Relaxed structures: Zr2TiCo2Si3

In Zr2TiCo2Si3, every Co atom was replaced by Ni or Pd. Each began in the structure of Zr2TiCo2Si3, and the atoms and the lattice relaxed within its symmetry.

Zr2TiCo2Si3 (Cmc21), relaxed in r2SCAN+rVV10:
{"group": "Cmc2_1", "cell": {"a": 3.747, "b": 9.908, "c": 12.657}, "sites": [["Co", "4a", 0, 0.2741, 0.9216], ["Co", "4a", 0, 0.2806, 0.5818], ["Si", "4a", 0, 0.1043, 0.0441], ["Si", "4a", 0, 0.1141, 0.4613], ["Si", "4a", 0, 0.1579, 0.7436], ["Ti", "4a", 0, 0.4231, 0.1134], ["Zr", "4a", 0, 0.1388, 0.2499], ["Zr", "4a", 0, 0.4276, 0.3844]]}

Zr2TiNi2Si3 (Cmc21), relaxed in PBEsol:
{"group": "Cmc2_1", "cell": {"a": 3.753, "b": 9.826, "c": 12.713}, "sites": [["Ni", "4a", 0, 0.2752, 0.9143], ["Ni", "4a", 0, 0.2819, 0.5876], ["Si", "4a", 0, 0.1046, 0.0424], ["Si", "4a", 0, 0.1149, 0.4627], ["Si", "4a", 0, 0.1541, 0.7444], ["Ti", "4a", 0, 0.4276, 0.1167], ["Zr", "4a", 0, 0.1383, 0.2496], ["Zr", "4a", 0, 0.4319, 0.3823]]}

Zr2TiNi2Si3 (Cmc21), relaxed in r2SCAN+rVV10:
{"group": "Cmc2_1", "cell": {"a": 3.763, "b": 9.872, "c": 12.75}, "sites": [["Ni", "4a", 0, 0.2757, 0.0842], ["Ni", "4a", 0, 0.2816, 0.4136], ["Si", "4a", 0, 0.1043, 0.9576], ["Si", "4a", 0, 0.1142, 0.5372], ["Si", "4a", 0, 0.1558, 0.2558], ["Ti", "4a", 0, 0.4273, 0.8832], ["Zr", "4a", 0, 0.1372, 0.7505], ["Zr", "4a", 0, 0.4311, 0.6178]]}

Zr2TiNi2Si3 (Cmc21), relaxed in HSE06:
{"group": "Cmc2_1", "cell": {"a": 3.757, "b": 9.881, "c": 12.753}, "sites": [["Ni", "4a", 0, 0.2759, 0.0835], ["Ni", "4a", 0, 0.2811, 0.4144], ["Si", "4a", 0, 0.1042, 0.9575], ["Si", "4a", 0, 0.1137, 0.5373], ["Si", "4a", 0, 0.1559, 0.256], ["Ti", "4a", 0, 0.4271, 0.8825], ["Zr", "4a", 0, 0.1368, 0.7507], ["Zr", "4a", 0, 0.4308, 0.6182]]}

Zr2TiPd2Si3 (Cmc21), relaxed in PBEsol:
{"group": "Cmc2_1", "cell": {"a": 3.83, "b": 10.307, "c": 12.905}, "sites": [["Pd", "4a", 0, 0.2717, 0.0851], ["Pd", "4a", 0, 0.2785, 0.4139], ["Si", "4a", 0, 0.0936, 0.9562], ["Si", "4a", 0, 0.1047, 0.5388], ["Si", "4a", 0, 0.1461, 0.255], ["Ti", "4a", 0, 0.4344, 0.8801], ["Zr", "4a", 0, 0.141, 0.7502], ["Zr", "4a", 0, 0.4387, 0.6207]]}

Zr2TiPd2Si3 (Cmc21), relaxed in r2SCAN+rVV10:
{"group": "Cmc2_1", "cell": {"a": 3.839, "b": 10.363, "c": 12.962}, "sites": [["Pd", "4a", 0, 0.2722, 0.0847], ["Pd", "4a", 0, 0.2783, 0.4144], ["Si", "4a", 0, 0.0934, 0.9565], ["Si", "4a", 0, 0.104, 0.5383], ["Si", "4a", 0, 0.1479, 0.2551], ["Ti", "4a", 0, 0.4345, 0.8798], ["Zr", "4a", 0, 0.1394, 0.7504], ["Zr", "4a", 0, 0.4381, 0.6208]]}

Zr2TiPd2Si3 (Cmc21), relaxed in HSE06:
{"group": "Cmc2_1", "cell": {"a": 3.84, "b": 10.355, "c": 12.955}, "sites": [["Pd", "4a", 0, 0.2722, 0.0844], ["Pd", "4a", 0, 0.278, 0.4149], ["Si", "4a", 0, 0.093, 0.9561], ["Si", "4a", 0, 0.1039, 0.5389], ["Si", "4a", 0, 0.1477, 0.2552], ["Ti", "4a", 0, 0.434, 0.8787], ["Zr", "4a", 0, 0.139, 0.7506], ["Zr", "4a", 0, 0.4378, 0.6212]]}

Zr2TiPd2Si3 (Cmc21), held on the lattice of Zr2TiCo2Si3, relaxed in r2SCAN:
{"group": "Cmc2_1", "cell": {"a": 3.755, "b": 9.931, "c": 12.683}, "sites": [["Pd", "4a", 0, 0.2711, 0.0855], ["Pd", "4a", 0, 0.2794, 0.4132], ["Si", "4a", 0, 0.092, 0.9553], ["Si", "4a", 0, 0.1051, 0.5391], ["Si", "4a", 0, 0.1438, 0.2554], ["Ti", "4a", 0, 0.4324, 0.8801], ["Zr", "4a", 0, 0.1414, 0.7503], ["Zr", "4a", 0, 0.4382, 0.6212]]}

Zr2TiPd2Si3 (Cmc21), held on the lattice of Zr2TiCo2Si3, relaxed in PBEsol:
{"group": "Cmc2_1", "cell": {"a": 3.734, "b": 9.878, "c": 12.613}, "sites": [["Pd", "4a", 0, 0.2704, 0.9141], ["Pd", "4a", 0, 0.2794, 0.5873], ["Si", "4a", 0, 0.0921, 0.045], ["Si", "4a", 0, 0.1056, 0.4606], ["Si", "4a", 0, 0.1421, 0.7447], ["Ti", "4a", 0, 0.4324, 0.1195], ["Zr", "4a", 0, 0.1428, 0.2499], ["Zr", "4a", 0, 0.439, 0.379]]}

Zr2TiPd2Si3 (Cmc21), held on the lattice of Zr2TiCo2Si3, relaxed in r2SCAN+rVV10:
{"group": "Cmc2_1", "cell": {"a": 3.747, "b": 9.908, "c": 12.657}, "sites": [["Pd", "4a", 0, 0.271, 0.9145], ["Pd", "4a", 0, 0.2794, 0.5868], ["Si", "4a", 0, 0.0919, 0.0448], ["Si", "4a", 0, 0.1051, 0.4609], ["Si", "4a", 0, 0.1435, 0.7446], ["Ti", "4a", 0, 0.4322, 0.1198], ["Zr", "4a", 0, 0.1416, 0.2497], ["Zr", "4a", 0, 0.4383, 0.3788]]}

Zr2TiPd2Si3 (Cmc21), held on the lattice of Zr2TiCo2Si3, relaxed in HSE06:
{"group": "Cmc2_1", "cell": {"a": 3.746, "b": 9.872, "c": 12.65}, "sites": [["Pd", "4a", 0, 0.2712, 0.9147], ["Pd", "4a", 0, 0.2792, 0.5865], ["Si", "4a", 0, 0.0918, 0.0452], ["Si", "4a", 0, 0.105, 0.4603], ["Si", "4a", 0, 0.1432, 0.7446], ["Ti", "4a", 0, 0.4318, 0.1207], ["Zr", "4a", 0, 0.1416, 0.2496], ["Zr", "4a", 0, 0.4378, 0.3785]]}
